Monoclinic Ta2Nb4C3 from first principles

The starting structure is that of Nb2C (P-3m1), with 1/3 of the Nb replaced by Ta in one ordered arrangement.

LDA: plane-wave DFT, gave the structure
PET-OMAD-S: machine-learned potential, relaxed for itself

Computing times, on virtual CPUs of a shared Intel Xeon (Granite Rapids) server
Method | k-points | One run
LDA | 10×10×5 | 53 s on 2 CPUs
PET-OMAD-S | n/a | under 1 s on 1 CPU
One run is the wall time to compute the 9-atom cell from scratch, at fixed geometry with those k-points, plus any analysis of its bands, orbitals and charges, which differs between methods.

The density of states is a broadened average over interpolated bands, and can be 20% or more from the value at the Fermi level itself. The formation energy's elemental references include diamond-cubic C.

data_Ta2Nb4C3
_symmetry_space_group_name_H-M 'C2/m'
_symmetry_Int_Tables_number 12
_cell_length_a 11.185
_cell_length_b 3.087
_cell_length_c 7.257
_cell_angle_alpha 90
_cell_angle_beta 103.94
_cell_angle_gamma 90
loop_
_atom_site_label
_atom_site_fract_x
_atom_site_fract_y
_atom_site_fract_z
C1 0.3343 0 0.1668
C2 0 0 0.5
Nb1 0.694 0 0.1393
Nb2 0.361 0 0.4733
Ta1 0.0273 0 0.806

Property | LDA | PET-OMAD-S
Formation energy (eV/atom) | −0.569 | −0.583
Volume per atom (Å³) | 13.51 | 13.75
Bulk modulus (GPa) | 256 | 201
Density of states at E_F (states/eV per atom) | 0.39 | n/a
Shear modulus (GPa) | 95 | 81
Highest phonon at Γ (cm⁻¹) | 659 | 662

It has no band gap in LDA, and the states at the Fermi level are mainly Nb d and Ta d.

At 0 K, LDA finds no imaginary vibration at the zone centre.